Relaxed structures: Ti2NbMn3

One point defect at a time was put into Ti2NbMn3: Mn-on-Ti antisite; Nb-on-Mn antisite (next to 8 Ti); Mn vacancy (next to 4 Nb and 4 Ti). The perfect cell has 24 atoms. Its lattice was held, and the atoms relaxed.

Ti2NbMn3 (P4/mmm), spin-polarized, relaxed in r2SCAN (doubtful):
{"group": "P4/mmm", "cell": {"a": 3.031, "c": 9.119}, "sites": [["Mn", "1d", 0.5, 0.5, 0.5], ["Mn", "2h", 0.5, 0.5, 0.1676], ["Nb", "1a", 0, 0, 0], ["Ti", "2g", 0, 0, 0.3243]]}

Ti2NbMn3 (P4/mmm), spin-polarized, relaxed in PBEsol:
{"group": "P4/mmm", "cell": {"a": 2.974, "c": 8.892}, "sites": [["Mn", "1d", 0.5, 0.5, 0.5], ["Mn", "2h", 0.5, 0.5, 0.1693], ["Nb", "1a", 0, 0, 0], ["Ti", "2g", 0, 0, 0.3369]]}

A neutral Mn-on-Ti antisite in Ti2NbMn3 (P4/mmm), 24-atom cell, spin-polarized, relaxed in r2SCAN (doubtful):
{"group": "I4mm", "cell": {"a": 6.062, "c": 18.239}, "sites": [["Mn", "2a", 0, 0, 0.1661], ["Mn", "8c", 0.2451, 0.2451, 0.7501], ["Mn", "8c", 0.2465, 0.2465, 0.5842], ["Mn", "8c", 0.2499, 0.2499, 0.9165], ["Nb", "2a", 0, 0, 0.0027], ["Nb", "2a", 0, 0, 0.4958], ["Nb", "4b", 0, 0.5, 0.498], ["Ti", "2a", 0, 0, 0.333], ["Ti", "2a", 0, 0, 0.6631], ["Ti", "2a", 0, 0, 0.8391], ["Ti", "4b", 0, 0.5, 0.1638], ["Ti", "4b", 0, 0.5, 0.3366]]}

A neutral Mn-on-Ti antisite in Ti2NbMn3 (P4/mmm), 24-atom cell, spin-polarized, relaxed in PBEsol (doubtful):
{"group": "I4mm", "cell": {"a": 5.949, "c": 17.784}, "sites": [["Mn", "2a", 0, 0, 0.1701], ["Mn", "8c", 0.2445, 0.2445, 0.2476], ["Mn", "8c", 0.247, 0.247, 0.0865], ["Mn", "8c", 0.2496, 0.2496, 0.9155], ["Nb", "2a", 0, 0, 0.0024], ["Nb", "2a", 0, 0, 0.4991], ["Nb", "4b", 0, 0.5, 0.4999], ["Ti", "2a", 0, 0, 0.3306], ["Ti", "2a", 0, 0, 0.6682], ["Ti", "2a", 0, 0, 0.8324], ["Ti", "4b", 0, 0.5, 0.168], ["Ti", "4b", 0, 0.5, 0.3315]]}

A neutral Nb-on-Mn antisite (next to 8 Ti) in Ti2NbMn3 (P4/mmm), 24-atom cell, spin-polarized, relaxed in r2SCAN:
{"group": "I4/mmm", "cell": {"a": 6.062, "c": 18.239}, "sites": [["Mn", "2a", 0, 0, 0], ["Mn", "4c", 0, 0.5, 0], ["Mn", "4e", 0, 0, 0.1662], ["Mn", "4e", 0, 0, 0.3315], ["Mn", "8g", 0, 0.5, 0.1668], ["Nb", "2b", 0, 0, 0.5], ["Nb", "8f", 0.25, 0.25, 0.25], ["Ti", "16m", 0.2487, 0.2487, 0.0901]]}

A neutral Nb-on-Mn antisite (next to 8 Ti) in Ti2NbMn3 (P4/mmm), 24-atom cell, spin-polarized, relaxed in PBEsol:
{"group": "I4/mmm", "cell": {"a": 5.949, "c": 17.784}, "sites": [["Mn", "2a", 0, 0, 0], ["Mn", "4c", 0, 0.5, 0], ["Mn", "4e", 0, 0, 0.1658], ["Mn", "4e", 0, 0, 0.3339], ["Mn", "8g", 0, 0.5, 0.1659], ["Nb", "2b", 0, 0, 0.5], ["Nb", "8f", 0.25, 0.25, 0.25], ["Ti", "16m", 0.2433, 0.2433, 0.0842]]}

A neutral Mn vacancy (next to 4 Nb and 4 Ti) in Ti2NbMn3 (P4/mmm), 24-atom cell, spin-polarized, relaxed in r2SCAN (doubtful):
{"group": "I4mm", "cell": {"a": 6.062, "c": 18.239}, "sites": [["Mn", "2a", 0, 0, 0.1657], ["Mn", "2a", 0, 0, 0.5035], ["Mn", "2a", 0, 0, 0.669], ["Mn", "2a", 0, 0, 0.8357], ["Mn", "2a", 0, 0, 0.9978], ["Mn", "4b", 0, 0.5, 0.1668], ["Mn", "4b", 0, 0.5, 0.3323], ["Mn", "4b", 0, 0.5, 0.4989], ["Nb", "8c", 0.2465, 0.2465, 0.2508], ["Ti", "8c", 0.2459, 0.2459, 0.4097], ["Ti", "8c", 0.2487, 0.2487, 0.5889]]}

A neutral Mn vacancy (next to 4 Nb and 4 Ti) in Ti2NbMn3 (P4/mmm), 24-atom cell, spin-polarized, relaxed in PBEsol:
{"group": "I4mm", "cell": {"a": 5.949, "c": 17.784}, "sites": [["Mn", "2a", 0, 0, 0.1646], ["Mn", "2a", 0, 0, 0.5026], ["Mn", "2a", 0, 0, 0.6685], ["Mn", "2a", 0, 0, 0.8354], ["Mn", "2a", 0, 0, 0.9986], ["Mn", "4b", 0, 0.5, 0.1658], ["Mn", "4b", 0, 0.5, 0.3333], ["Mn", "4b", 0, 0.5, 0.4981], ["Nb", "8c", 0.2474, 0.2474, 0.2508], ["Ti", "8c", 0.249, 0.249, 0.4176], ["Ti", "8c", 0.2497, 0.2497, 0.5819]]}
